Relaxed structures: TaNbN2

Shear strain was applied to TaNbN2 between [100] and [001]. The strain is the decrease of the right angle between them, in hundredths of a radian. Indices refer to the conventional cell of the ordered crystal (Pmm2). On the hexagonal axes of the simpler crystal in which Nb and Ta aren't told apart, [001] is of the type <10-10> and [100] is of the type <0001>. Only the atoms relaxed in the strained cells.

TaNbN2 (Pmm2), +1.5% shear strain between [100] and [001], relaxed in PBEsol (GPAW):
{"group": "Pm", "cell": {"a": 2.863, "b": 2.929, "c": 5.071, "beta": 90.86}, "sites": [["N", "1a", 0.0004, 0, 0.664], ["N", "1b", 0.9996, 0.5, 0.1696], ["Nb", "1b", 0.5001, 0.5, 0.8324], ["Ta", "1a", 0.4998, 0, 0.334]]}

TaNbN2 (Pmm2), +3% shear strain between [100] and [001], relaxed in PBEsol (GPAW):
{"group": "Pm", "cell": {"a": 2.863, "b": 2.929, "c": 5.071, "beta": 91.72}, "sites": [["N", "1a", 0.0007, 0, 0.6641], ["N", "1b", 0.9993, 0.5, 0.1697], ["Nb", "1b", 0.5003, 0.5, 0.8323], ["Ta", "1a", 0.4997, 0, 0.3339]]}

TaNbN2 (Pmm2), +4.5% shear strain between [100] and [001], relaxed in PBEsol (GPAW):
{"group": "Pm", "cell": {"a": 2.864, "b": 2.929, "c": 5.072, "beta": 92.58}, "sites": [["N", "1a", 0.001, 0, 0.6642], ["N", "1b", 0.9988, 0.5, 0.17], ["Nb", "1b", 0.5005, 0.5, 0.8321], ["Ta", "1a", 0.4996, 0, 0.3337]]}
